Relaxed structures: SrHfCu10

Biaxial strain was applied to SrHfCu10 in the (10-10) plane. Positive strain is tensile. The atoms and the rest of the lattice relaxed, so that the only stress is the imposed one.

SrHfCu10 (P6/mmm), relaxed in LDA (SIESTA):
{"group": "P6/mmm", "cell": {"a": 4.848, "c": 7.966}, "sites": [["Cu", "2c", "1/3", "2/3", 0], ["Cu", "2d", "1/3", "2/3", 0.5], ["Cu", "6i", 0, 0.5, 0.2445], ["Hf", "1a", 0, 0, 0], ["Sr", "1b", 0, 0, 0.5]]}

SrHfCu10 (P6/mmm), -1.5% biaxial strain in the (10-10) plane, relaxed in PBEsol (Quantum ESPRESSO) (doubtful):
{"group": "Cmmm", "cell": {"a": 4.861, "b": 8.668, "c": 7.937}, "sites": [["Cu", "4i", 0, 0.3343, 0], ["Cu", "4j", 0, 0.3311, 0.5], ["Cu", "4l", 0, 0.5, 0.2455], ["Cu", "8m", 0.25, 0.25, 0.2452], ["Hf", "2a", 0, 0, 0], ["Sr", "2d", 0, 0, 0.5]]}

SrHfCu10 (P6/mmm), -1.5% biaxial strain in the (10-10) plane, relaxed in LAK (VASP):
{"group": "Cmmm", "cell": {"a": 4.969, "b": 8.883, "c": 8.18}, "sites": [["Cu", "4i", 0, 0.334, 0], ["Cu", "4j", 0, 0.3296, 0.5], ["Cu", "4l", 0, 0.5, 0.2449], ["Cu", "8m", 0.25, 0.25, 0.2448], ["Hf", "2a", 0, 0, 0], ["Sr", "2d", 0, 0, 0.5]]}

SrHfCu10 (P6/mmm), -1.5% biaxial strain in the (10-10) plane, relaxed in LDA (SIESTA):
{"group": "Cmmm", "cell": {"a": 4.776, "b": 8.522, "c": 7.845}, "sites": [["Cu", "4i", 0, 0.3349, 0], ["Cu", "4j", 0, 0.3313, 0.5], ["Cu", "4l", 0, 0.5, 0.2454], ["Cu", "8m", 0.25, 0.25, 0.2446], ["Hf", "2a", 0, 0, 0], ["Sr", "2d", 0, 0, 0.5]]}

SrHfCu10 (P6/mmm), -0.75% biaxial strain in the (10-10) plane, relaxed in PBEsol (Quantum ESPRESSO) (doubtful):
{"group": "Cmmm", "cell": {"a": 4.898, "b": 8.61, "c": 7.998}, "sites": [["Cu", "4i", 0, 0.334, 0], ["Cu", "4j", 0, 0.3322, 0.5], ["Cu", "4l", 0, 0.5, 0.2453], ["Cu", "8m", 0.25, 0.25, 0.245], ["Hf", "2a", 0, 0, 0], ["Sr", "2d", 0, 0, 0.5]]}

SrHfCu10 (P6/mmm), -0.75% biaxial strain in the (10-10) plane, relaxed in LDA (SIESTA):
{"group": "Cmmm", "cell": {"a": 4.812, "b": 8.462, "c": 7.904}, "sites": [["Cu", "4i", 0, 0.3342, 0], ["Cu", "4j", 0, 0.3326, 0.5], ["Cu", "4l", 0, 0.5, 0.2449], ["Cu", "8m", 0.25, 0.25, 0.2446], ["Hf", "2a", 0, 0, 0], ["Sr", "2d", 0, 0, 0.5]]}

SrHfCu10 (P6/mmm), +0.75% biaxial strain in the (10-10) plane, relaxed in PBEsol (Quantum ESPRESSO) (doubtful):
{"group": "Cmmm", "cell": {"a": 4.972, "b": 8.477, "c": 8.119}, "sites": [["Cu", "4i", 0, 0.3333, 0], ["Cu", "4j", 0, 0.3344, 0.5], ["Cu", "4l", 0, 0.5, 0.2451], ["Cu", "8m", 0.25, 0.25, 0.2446], ["Hf", "2a", 0, 0, 0], ["Sr", "2d", 0, 0, 0.5]]}

SrHfCu10 (P6/mmm), +0.75% biaxial strain in the (10-10) plane, relaxed in LDA (SIESTA):
{"group": "Cmmm", "cell": {"a": 4.885, "b": 8.32, "c": 8.024}, "sites": [["Cu", "4i", 0, 0.3334, 0], ["Cu", "4j", 0, 0.3343, 0.5], ["Cu", "4l", 0, 0.5, 0.2447], ["Cu", "8m", 0.25, 0.25, 0.2442], ["Hf", "2a", 0, 0, 0], ["Sr", "2d", 0, 0, 0.5]]}

SrHfCu10 (P6/mmm), +1.5% biaxial strain in the (10-10) plane, relaxed in PBEsol (Quantum ESPRESSO) (doubtful):
{"group": "Cmmm", "cell": {"a": 5.009, "b": 8.429, "c": 8.179}, "sites": [["Cu", "4i", 0, 0.3336, 0], ["Cu", "4j", 0, 0.3355, 0.5], ["Cu", "4l", 0, 0.5, 0.2452], ["Cu", "8m", 0.25, 0.25, 0.2442], ["Hf", "2a", 0, 0, 0], ["Sr", "2d", 0, 0, 0.5]]}

SrHfCu10 (P6/mmm), +1.5% biaxial strain in the (10-10) plane, relaxed in LDA (SIESTA):
{"group": "Cmmm", "cell": {"a": 4.921, "b": 8.241, "c": 8.084}, "sites": [["Cu", "4i", 0, 0.3335, 0], ["Cu", "4j", 0, 0.3355, 0.5], ["Cu", "4l", 0, 0.5, 0.2448], ["Cu", "8m", 0.25, 0.25, 0.2441], ["Hf", "2a", 0, 0, 0], ["Sr", "2d", 0, 0, 0.5]]}

SrHfCu10 (P6/mmm), +1.5% biaxial strain in the (10-10) plane, other dimensions held, relaxed in PBEsol (Quantum ESPRESSO) (doubtful):
{"group": "Cmmm", "cell": {"a": 5.009, "b": 8.548, "c": 8.179}, "sites": [["Cu", "4i", 0, 0.3333, 0], ["Cu", "4j", 0, 0.3344, 0.5], ["Cu", "4l", 0, 0.5, 0.2445], ["Cu", "8m", 0.25, 0.25, 0.2441], ["Hf", "2a", 0, 0, 0], ["Sr", "2d", 0, 0, 0.5]]}

SrHfCu10 (P6/mmm), +1.5% biaxial strain in the (10-10) plane, other dimensions held, relaxed in LDA (SIESTA):
{"group": "Cmmm", "cell": {"a": 4.921, "b": 8.398, "c": 8.084}, "sites": [["Cu", "4i", 0, 0.3332, 0], ["Cu", "4j", 0, 0.3341, 0.5], ["Cu", "4l", 0, 0.5, 0.2443], ["Cu", "8m", 0.25, 0.25, 0.2438], ["Hf", "2a", 0, 0, 0], ["Sr", "2d", 0, 0, 0.5]]}
